Ta2NbV3Mn6 (Cmmm)

Ta2NbV3Mn6 was derived from NbVMn2 (P4/mmm) by replacing 66.7% of the Nb by Ta in an ordered pattern.

We optimised the atoms and lattice with plane-wave r2SCAN, keeping the symmetry. For comparison we relaxed it with PBEsol and the machine-learned potential MACE-MPA-0.

Computing times, on virtual CPUs of a shared AMD EPYC server
Method | k-points | One run
r2SCAN | 8×6×8 | 3 min on 1 CPU
PBEsol | 8×6×8 | 90 s on 1 CPU
MACE-MPA-0 | n/a | under 1 s on 1 CPU
One run is the wall time to compute the 12-atom cell from scratch, at fixed geometry with those k-points, plus any analysis of its bands, orbitals and charges, which differs between methods.

The properties listed below are for a state with no moment on Mn. The formation energy's elemental references include antiferromagnetic fcc Mn. The density of states is a broadened average over interpolated bands, and can be 20% or more from the value at the Fermi level itself.

The crystal is orthorhombic (Cmmm). Its primitive cell in POSCAR format:
Ta2NbV3Mn6
1.0
-2.9544 -2.9544 0
0 0 -5.9149
5.9174 -2.963 0
V Mn Ta Nb
3 6 2 1
Direct
0.9999 0.5 0.9997
0.3333 0.5 0.6667
0.6668 0.5 0.3336
0.5 0.7369 0.0001
0.8333 0.7369 0.6667
0.1666 0.7369 0.3333
0.5 0.2631 0.0001
0.8333 0.2631 0.6667
0.1666 0.2631 0.3333
0.0004 0 0.0008
0.6663 0 0.3325
0.3333 0 0.6667

At 0 K, r2SCAN finds no imaginary vibration at the zone centre.

Property | Method and value
Formation energy (eV/atom) | r2SCAN gives −0.077, PBEsol gives −0.238, MACE-MPA-0 gives −0.247
Volume per atom (Å³) | r2SCAN gives 12.93, PBEsol gives 12.68, MACE-MPA-0 gives 13.19
Bulk modulus (GPa) | PBEsol gives 254, MACE-MPA-0 gives 241
Density of states within 0.4 eV of E_F (states/eV per atom) | r2SCAN gives 0.35, PBEsol gives 0.50
Shear modulus (GPa) | PBEsol gives 109, MACE-MPA-0 gives 87

It has no band gap in r2SCAN.